Relaxed structures: BaSrMg2Bi4

In BaSrMg2Bi4, one Bi atom in 20 (site 2 of 3) was replaced by As, Sb or Pb. All runs used one cell of 40 atoms, in which the atoms and the lattice relaxed.

BaSrMg2Bi4 (I4mm), relaxed in r2SCAN:
{"group": "I4mm", "cell": {"a": 4.676, "c": 24.518}, "sites": [["Ba", "2a", 0, 0, 0.0025], ["Bi", "2a", 0, 0, 0.4348], ["Bi", "2a", 0, 0, 0.7853], ["Bi", "4b", 0, 0.5, 0.1172], ["Mg", "4b", 0, 0.5, 0.3606], ["Sr", "2a", 0, 0, 0.2242]]}

BaSrMg2Bi4 (I4mm), relaxed in r2SCAN+rVV10:
{"group": "I4mm", "cell": {"a": 4.654, "c": 24.236}, "sites": [["Ba", "2a", 0, 0, 0.0022], ["Bi", "2a", 0, 0, 0.4358], ["Bi", "2a", 0, 0, 0.7843], ["Bi", "4b", 0, 0.5, 0.1172], ["Mg", "4b", 0, 0.5, 0.3606], ["Sr", "2a", 0, 0, 0.2247]]}

BaSrMg2Bi4 (I4mm), relaxed in HISS:
{"group": "I4mm", "cell": {"a": 4.639, "c": 24.618}, "sites": [["Ba", "2a", 0, 0, 0.0028], ["Bi", "2a", 0, 0, 0.4346], ["Bi", "2a", 0, 0, 0.786], ["Bi", "4b", 0, 0.5, 0.1169], ["Mg", "4b", 0, 0.5, 0.3608], ["Sr", "2a", 0, 0, 0.2239]]}

As substituting for Bi (site 2 of 3) in BaSrMg2Bi4 (I4mm), 1 in 20, relaxed in r2SCAN:
{"group": "I4", "cell": {"a": 10.419, "c": 24.441}, "sites": [["As", "2a", 0, 0, 0.4035], ["Ba", "2a", 0, 0, 0.1972], ["Ba", "8c", 0.0998, 0.699, 0.6979], ["Bi", "2a", 0, 0, 0.7655], ["Bi", "4b", 0, 0.5, 0.0815], ["Bi", "8c", 0.0997, 0.7013, 0.266], ["Bi", "8c", 0.0999, 0.1998, 0.5832], ["Bi", "8c", 0.1005, 0.2005, 0.0823], ["Bi", "8c", 0.1014, 0.6992, 0.9154], ["Mg", "4b", 0, 0.5, 0.3396], ["Mg", "8c", 0.0971, 0.1943, 0.3415], ["Mg", "8c", 0.1007, 0.2005, 0.8397], ["Sr", "2a", 0, 0, 0.9757], ["Sr", "8c", 0.0976, 0.7067, 0.4749]]}

As substituting for Bi (site 2 of 3) in BaSrMg2Bi4 (I4mm), 1 in 20, relaxed in PBEsol:
{"group": "I4", "cell": {"a": 10.331, "c": 23.718}, "sites": [["As", "2a", 0, 0, 0.407], ["Ba", "2a", 0, 0, 0.198], ["Ba", "8c", 0.0996, 0.6977, 0.6994], ["Bi", "2a", 0, 0, 0.7613], ["Bi", "4b", 0, 0.5, 0.0786], ["Bi", "8c", 0.0996, 0.2, 0.5849], ["Bi", "8c", 0.0998, 0.6989, 0.9196], ["Bi", "8c", 0.1002, 0.7017, 0.2626], ["Bi", "8c", 0.1007, 0.2008, 0.0818], ["Mg", "4b", 0, 0.5, 0.3398], ["Mg", "8c", 0.0973, 0.1955, 0.3414], ["Mg", "8c", 0.101, 0.1997, 0.8397], ["Sr", "2a", 0, 0, 0.9739], ["Sr", "8c", 0.0977, 0.7107, 0.4732]]}

As substituting for Bi (site 2 of 3) in BaSrMg2Bi4 (I4mm), 1 in 20, relaxed in r2SCAN+rVV10:
{"group": "I4", "cell": {"a": 10.369, "c": 24.165}, "sites": [["As", "2a", 0, 0, 0.4047], ["Ba", "2a", 0, 0, 0.1974], ["Ba", "8c", 0.0998, 0.6988, 0.6983], ["Bi", "2a", 0, 0, 0.7644], ["Bi", "4b", 0, 0.5, 0.0813], ["Bi", "8c", 0.0998, 0.7014, 0.2651], ["Bi", "8c", 0.0999, 0.1998, 0.5834], ["Bi", "8c", 0.1006, 0.2006, 0.0821], ["Bi", "8c", 0.101, 0.6992, 0.9165], ["Mg", "4b", 0, 0.5, 0.3397], ["Mg", "8c", 0.0972, 0.1947, 0.3415], ["Mg", "8c", 0.1007, 0.2003, 0.8397], ["Sr", "2a", 0, 0, 0.9751], ["Sr", "8c", 0.0975, 0.7076, 0.4744]]}

As substituting for Bi (site 2 of 3) in BaSrMg2Bi4 (I4mm), 1 in 20, relaxed in HISS:
{"group": "I4", "cell": {"a": 10.336, "c": 24.536}, "sites": [["As", "2a", 0, 0, 0.0032], ["Ba", "2a", 0, 0, 0.7968], ["Ba", "8c", 0.0999, 0.6991, 0.2977], ["Bi", "2a", 0, 0, 0.3657], ["Bi", "4b", 0, 0.5, 0.1821], ["Bi", "8c", 0.0998, 0.7013, 0.8662], ["Bi", "8c", 0.1, 0.2001, 0.1835], ["Bi", "8c", 0.1005, 0.2005, 0.6825], ["Bi", "8c", 0.1013, 0.6991, 0.5148], ["Mg", "4b", 0, 0.5, 0.4394], ["Mg", "8c", 0.097, 0.1945, 0.9413], ["Mg", "8c", 0.1008, 0.2005, 0.4395], ["Sr", "2a", 0, 0, 0.5759], ["Sr", "8c", 0.0977, 0.7067, 0.0752]]}

Sb substituting for Bi (site 2 of 3) in BaSrMg2Bi4 (I4mm), 1 in 20, relaxed in r2SCAN:
{"group": "I4", "cell": {"a": 10.448, "c": 24.503}, "sites": [["Ba", "2a", 0, 0, 0.1972], ["Ba", "8c", 0.1, 0.6996, 0.6975], ["Bi", "2a", 0, 0, 0.7651], ["Bi", "4b", 0, 0.5, 0.0822], ["Bi", "8c", 0.0997, 0.7003, 0.2655], ["Bi", "8c", 0.0999, 0.6998, 0.9149], ["Bi", "8c", 0.0999, 0.2, 0.5832], ["Bi", "8c", 0.1003, 0.2002, 0.0825], ["Mg", "4b", 0, 0.5, 0.3396], ["Mg", "8c", 0.0999, 0.1995, 0.3398], ["Mg", "8c", 0.1001, 0.2, 0.8395], ["Sb", "2a", 0, 0, 0.4111], ["Sr", "2a", 0, 0, 0.9758], ["Sr", "8c", 0.0989, 0.7034, 0.4756]]}

Sb substituting for Bi (site 2 of 3) in BaSrMg2Bi4 (I4mm), 1 in 20, relaxed in PBEsol:
{"group": "I4", "cell": {"a": 10.356, "c": 23.77}, "sites": [["Ba", "2a", 0, 0, 0.1984], ["Ba", "8c", 0.0997, 0.699, 0.699], ["Bi", "2a", 0, 0, 0.7615], ["Bi", "4b", 0, 0.5, 0.0804], ["Bi", "8c", 0.0994, 0.6996, 0.9191], ["Bi", "8c", 0.0998, 0.2, 0.584], ["Bi", "8c", 0.1001, 0.7005, 0.262], ["Bi", "8c", 0.1004, 0.2004, 0.0823], ["Mg", "4b", 0, 0.5, 0.3397], ["Mg", "8c", 0.0998, 0.1999, 0.3398], ["Mg", "8c", 0.1002, 0.1997, 0.8396], ["Sb", "2a", 0, 0, 0.4146], ["Sr", "2a", 0, 0, 0.9741], ["Sr", "8c", 0.0992, 0.7049, 0.4739]]}

Sb substituting for Bi (site 2 of 3) in BaSrMg2Bi4 (I4mm), 1 in 20, relaxed in r2SCAN+rVV10:
{"group": "I4", "cell": {"a": 10.399, "c": 24.23}, "sites": [["Ba", "2a", 0, 0, 0.7975], ["Ba", "8c", 0.0998, 0.6995, 0.298], ["Bi", "2a", 0, 0, 0.3642], ["Bi", "4b", 0, 0.5, 0.1822], ["Bi", "8c", 0.1, 0.1998, 0.1832], ["Bi", "8c", 0.1, 0.7006, 0.8645], ["Bi", "8c", 0.1001, 0.7, 0.516], ["Bi", "8c", 0.1002, 0.2003, 0.6825], ["Mg", "4b", 0, 0.5, 0.4396], ["Mg", "8c", 0.0997, 0.1995, 0.9399], ["Mg", "8c", 0.1, 0.2, 0.4396], ["Sb", "2a", 0, 0, 0.0122], ["Sr", "2a", 0, 0, 0.5753], ["Sr", "8c", 0.0988, 0.7032, 0.0751]]}

Sb substituting for Bi (site 2 of 3) in BaSrMg2Bi4 (I4mm), 1 in 20, relaxed in HISS:
{"group": "I4", "cell": {"a": 10.363, "c": 24.611}, "sites": [["Ba", "2a", 0, 0, 0.197], ["Ba", "8c", 0.1001, 0.6998, 0.6972], ["Bi", "2a", 0, 0, 0.7653], ["Bi", "4b", 0, 0.5, 0.0827], ["Bi", "8c", 0.0994, 0.7001, 0.2658], ["Bi", "8c", 0.0997, 0.6998, 0.9143], ["Bi", "8c", 0.0999, 0.2001, 0.5834], ["Bi", "8c", 0.1003, 0.2002, 0.0829], ["Mg", "4b", 0, 0.5, 0.3395], ["Mg", "8c", 0.1, 0.1994, 0.3397], ["Mg", "8c", 0.1001, 0.2, 0.8393], ["Sb", "2a", 0, 0, 0.4107], ["Sr", "2a", 0, 0, 0.9761], ["Sr", "8c", 0.0991, 0.7031, 0.4759]]}

Pb substituting for Bi (site 2 of 3) in BaSrMg2Bi4 (I4mm), 1 in 20, spin-polarized, relaxed in r2SCAN:
{"group": "I4", "cell": {"a": 10.435, "c": 24.6}, "sites": [["Ba", "2a", 0, 0, 0.8012], ["Ba", "8c", 0.1001, 0.6996, 0.2988], ["Bi", "2a", 0, 0, 0.365], ["Bi", "4b", 0, 0.5, 0.181], ["Bi", "8c", 0.0971, 0.6999, 0.5141], ["Bi", "8c", 0.0986, 0.1992, 0.6827], ["Bi", "8c", 0.1006, 0.6994, 0.8648], ["Bi", "8c", 0.1007, 0.201, 0.1832], ["Mg", "4b", 0, 0.5, 0.4387], ["Mg", "8c", 0.0969, 0.1951, 0.9414], ["Mg", "8c", 0.1021, 0.1996, 0.4391], ["Pb", "2a", 0, 0, 0.0176], ["Sr", "2a", 0, 0, 0.573], ["Sr", "8c", 0.0986, 0.7049, 0.0737]]}

Pb substituting for Bi (site 2 of 3) in BaSrMg2Bi4 (I4mm), 1 in 20, spin-polarized, relaxed in PBEsol:
{"group": "I4", "cell": {"a": 10.355, "c": 23.865}, "sites": [["Ba", "2a", 0, 0, 0.2018], ["Ba", "8c", 0.1004, 0.6996, 0.6999], ["Bi", "2a", 0, 0, 0.7616], ["Bi", "4b", 0, 0.5, 0.0814], ["Bi", "8c", 0.0975, 0.6999, 0.918], ["Bi", "8c", 0.0994, 0.1996, 0.0828], ["Bi", "8c", 0.1002, 0.2007, 0.5827], ["Bi", "8c", 0.1006, 0.6994, 0.2614], ["Mg", "4b", 0, 0.5, 0.3387], ["Mg", "8c", 0.0971, 0.1954, 0.3412], ["Mg", "8c", 0.102, 0.1996, 0.8391], ["Pb", "2a", 0, 0, 0.4216], ["Sr", "2a", 0, 0, 0.9725], ["Sr", "8c", 0.0997, 0.7028, 0.4725]]}

Pb substituting for Bi (site 2 of 3) in BaSrMg2Bi4 (I4mm), 1 in 20, spin-polarized, relaxed in r2SCAN+rVV10:
{"group": "I4", "cell": {"a": 10.387, "c": 24.326}, "sites": [["Ba", "2a", 0, 0, 0.8008], ["Ba", "8c", 0.1004, 0.6994, 0.2992], ["Bi", "2a", 0, 0, 0.3641], ["Bi", "4b", 0, 0.5, 0.1813], ["Bi", "8c", 0.0972, 0.6999, 0.5152], ["Bi", "8c", 0.0996, 0.1996, 0.6826], ["Bi", "8c", 0.1002, 0.2008, 0.1831], ["Bi", "8c", 0.1007, 0.6994, 0.8638], ["Mg", "4b", 0, 0.5, 0.4387], ["Mg", "8c", 0.0969, 0.1951, 0.9413], ["Mg", "8c", 0.1021, 0.1996, 0.4392], ["Pb", "2a", 0, 0, 0.0185], ["Sr", "2a", 0, 0, 0.5732], ["Sr", "8c", 0.0992, 0.7042, 0.0733]]}

Pb substituting for Bi (site 2 of 3) in BaSrMg2Bi4 (I4mm), 1 in 20, spin-polarized, relaxed in HISS:
{"group": "I4", "cell": {"a": 10.346, "c": 24.767}, "sites": [["Ba", "2a", 0, 0, 0.8007], ["Ba", "8c", 0.1006, 0.6994, 0.2991], ["Bi", "2a", 0, 0, 0.3653], ["Bi", "4b", 0, 0.5, 0.1821], ["Bi", "8c", 0.0968, 0.7, 0.5133], ["Bi", "8c", 0.0991, 0.1997, 0.6829], ["Bi", "8c", 0.1003, 0.2004, 0.1834], ["Bi", "8c", 0.1006, 0.6995, 0.8652], ["Mg", "4b", 0, 0.5, 0.4385], ["Mg", "8c", 0.0968, 0.195, 0.9414], ["Mg", "8c", 0.1024, 0.1995, 0.439], ["Pb", "2a", 0, 0, 0.0166], ["Sr", "2a", 0, 0, 0.5734], ["Sr", "8c", 0.0987, 0.7046, 0.0734]]}
